Crystal record: NbPt3S6Se2 (P2/m)

NbPt3S6Se2 was built from TaPt3S6Se2 (P2/m; itself made from PtS2 by substitution) by replacing Ta by Nb.

Method
VASP relaxed the cell in PBE+D3(BJ), with PBE PAW potentials (S, Se, Nb_sv, Pt), a 450 eV cutoff, Gaussian smearing of 0.1 eV.

Computing times, on virtual CPUs of a shared server
Method | k-points | One run
PBE+D3(BJ) (VASP) | 7×10×3 | 1.8 min on 6 CPUs
r2SCAN+rVV10 (VASP) | 7×10×3 | 4.7 min on 8 CPUs
One run is the wall time to compute the 12-atom cell from scratch, at fixed geometry with those k-points, plus any analysis of its bands, orbitals and charges, which differs between methods.

A machine-learned potential finds that this structure, once disturbed, distorts and gains at least 18 meV per atom. The density of states is a broadened average over interpolated bands, and can be 20% or more from the value at the Fermi level itself. The orbitals' densities at the program's own Fermi level add up to more than the PBE+D3(BJ) density of states. Two such values in three are over 10% too low, and some by half. The formation energy's elemental references include the S8 molecule.

Structure
data_NbPt3S6Se2
_symmetry_space_group_name_H-M 'P2/m'
_symmetry_Int_Tables_number 10
_cell_length_a 5.186
_cell_length_b 3.566
_cell_length_c 12.171
_cell_angle_alpha 90
_cell_angle_beta 90.34
_cell_angle_gamma 90
loop_
_atom_site_label
_atom_site_fract_x
_atom_site_fract_y
_atom_site_fract_z
S1 0.7325 0.5 0.1656
S2 0.2215 0.5 0.3289
S3 0.2776 0 0.0802
Se1 0.2741 0 0.5866
Nb1 0 0.5 0
Pt1 0.0083 0 0.7595
Pt2 0 0.5 0.5

Properties
Formation energy (eV/atom): PBE+D3(BJ) gives −0.527
Volume per atom (Å³): PBE+D3(BJ) gives 18.75
Density of states within 0.4 eV of E_F (states/eV per atom): PBE+D3(BJ) gives 0.35

It has no band gap in PBE+D3(BJ), and the states at the Fermi level are mainly Nb d and Pt d. The tight-binding model GFN1-xTB disagrees on the density of states within 0.4 eV of E_F, giving 0.64 states/eV per atom.